Relaxed structures: TiW

In TiW, every Ti atom was replaced by V, Nb or Mo. Each began in the structure of TiW, and the atoms and the lattice relaxed within its symmetry.

TiW (Amm2), relaxed in r2SCAN:
{"group": "Amm2", "cell": {"a": 4.472, "b": 6.388, "c": 9.001}, "sites": [["Ti", "2a", 0, 0, 0.9992], ["Ti", "2b", 0.5, 0, 0.7661], ["Ti", "4d", 0, 0.2336, 0.2591], ["W", "2a", 0, 0, 0.5136], ["W", "2b", 0.5, 0, 0.2549], ["W", "4e", 0.5, 0.2465, 0.5099]]}

TiW (Amm2), relaxed in PBEsol:
{"group": "Amm2", "cell": {"a": 4.445, "b": 6.334, "c": 8.928}, "sites": [["Ti", "2a", 0, 0, 0.9999], ["Ti", "2b", 0.5, 0, 0.7647], ["Ti", "4d", 0, 0.2343, 0.2588], ["W", "2a", 0, 0, 0.514], ["W", "2b", 0.5, 0, 0.256], ["W", "4e", 0.5, 0.2475, 0.5099]]}

VW (Amm2), relaxed in r2SCAN:
{"group": "Amm2", "cell": {"a": 4.353, "b": 6.157, "c": 8.71}, "sites": [["V", "2a", 0, 0, 0.0071], ["V", "2b", 0.5, 0, 0.7597], ["V", "4d", 0, 0.2483, 0.7592], ["W", "2a", 0, 0, 0.5109], ["W", "2b", 0.5, 0, 0.2583], ["W", "4e", 0.5, 0.2465, 0.0087]]}

VW (Amm2), relaxed in PBEsol:
{"group": "Amm2", "cell": {"a": 4.322, "b": 6.124, "c": 8.667}, "sites": [["V", "2a", 0, 0, 0.0074], ["V", "2b", 0.5, 0, 0.7595], ["V", "4d", 0, 0.2479, 0.7592], ["W", "2a", 0, 0, 0.5108], ["W", "2b", 0.5, 0, 0.2584], ["W", "4e", 0.5, 0.2462, 0.0087]]}

MoW (Amm2), relaxed in r2SCAN:
{"group": "Amm2", "cell": {"a": 4.465, "b": 6.323, "c": 8.942}, "sites": [["Mo", "2a", 0, 0, 0.0095], ["Mo", "2b", 0.5, 0, 0.7585], ["Mo", "4d", 0, 0.2497, 0.759], ["W", "2a", 0, 0, 0.5084], ["W", "2b", 0.5, 0, 0.2595], ["W", "4e", 0.5, 0.2496, 0.009]]}

MoW (Amm2), relaxed in PBEsol:
{"group": "Amm2", "cell": {"a": 4.442, "b": 6.29, "c": 8.883}, "sites": [["Mo", "2a", 0, 0, 0.0094], ["Mo", "2b", 0.5, 0, 0.7586], ["Mo", "4d", 0, 0.2497, 0.759], ["W", "2a", 0, 0, 0.5085], ["W", "2b", 0.5, 0, 0.2594], ["W", "4e", 0.5, 0.2495, 0.009]]}

VW (Amm2), held on the lattice of TiW, relaxed in r2SCAN:
{"group": "Amm2", "cell": {"a": 4.471, "b": 6.389, "c": 9.0}, "sites": [["V", "2a", 0, 0, 0.0069], ["V", "2b", 0.5, 0, 0.7604], ["V", "4d", 0, 0.2497, 0.259], ["W", "2a", 0, 0, 0.5108], ["W", "2b", 0.5, 0, 0.2579], ["W", "4e", 0.5, 0.2478, 0.0089]]}

VW (Amm2), held on the lattice of TiW, relaxed in PBEsol:
{"group": "Amm2", "cell": {"a": 4.445, "b": 6.334, "c": 8.927}, "sites": [["V", "2a", 0, 0, 0.0074], ["V", "2b", 0.5, 0, 0.7599], ["V", "4d", 0, 0.2498, 0.759], ["W", "2a", 0, 0, 0.5107], ["W", "2b", 0.5, 0, 0.2582], ["W", "4e", 0.5, 0.2475, 0.0089]]}
